Pb3ZrHf2O9 (P-3m1)

Pb3ZrHf2O9 was derived from Pb3ZrTi2O9 (P-3m1; itself made from PbTiO3 by substitution) by replacing Ti by Hf.

Structure relaxed by PBE in the program VASP. Also run on that structure: the hybrid PBE0 (our DFT code). Relaxed separately: the machine-learned potential MACE-MPA-0.

Computing times, on virtual CPUs of a shared Intel Xeon (Granite Rapids) server
Method | k-points | One run
PBE (VASP) | 5×5×4 | not given
r2SCAN+rVV10 (our DFT code) | 5×5×4 | 96 s on 4 CPUs
PBE0 (our DFT code) | 3×3×2 | 90 s on 4 CPUs
MACE-MPA-0 | n/a | under 1 s on 1 CPU
One run is the wall time to compute the 15-atom cell from scratch, at fixed geometry with those k-points, plus any analysis of its bands, orbitals and charges, which differs between methods.

A machine-learned potential finds that this structure, once disturbed, distorts and gains at least 36 meV per atom. The PBE0 k-mesh misses a band edge, which was reached by a step of 0.60 eV along the PBE bands. Spin-orbit coupling is left out of the properties listed below, though the crystal holds Pb.

The crystal is trigonal (P-3m1). Its primitive cell in extended XYZ format, in Å:
15
Lattice="5.8902 0 0 -2.9451 5.1011 0 0 0 7.2142" pbc="T T T"
O 1.455 4.241 2.411
O 0 1.72 2.411
O 4.4 0.86 4.804
O -1.473 2.551 0
O 2.945 0 0
O -1.455 4.241 2.411
O 1.49 0.86 4.804
O 2.945 3.381 4.804
O 1.473 2.551 0
Hf 0 3.401 1.164
Hf 2.945 1.7 6.05
Zr 0 0 3.607
Pb 2.945 1.7 2.518
Pb 0 0 0
Pb 0 3.401 4.696

Property | Method and value
Band gap (eV) | PBE gives 2.40, PBE0 gives 4.37
Formation energy (eV/atom) | PBE gives −2.525, MACE-MPA-0 gives −2.653
Volume per atom (Å³) | PBE gives 14.45, MACE-MPA-0 gives 14.62
Harmonic-mean electron mass (m_e) | PBE gives 0.281
Highest TO phonon at Γ (cm⁻¹) | MACE-MPA-0 gives 800

In PBE the gap is indirect; the valence edge is mainly O p; the conduction edge is mainly Pb p.

At 0 K, PBE in our DFT code finds it unstable, with imaginary vibration at the zone centre (down to 127i cm⁻¹).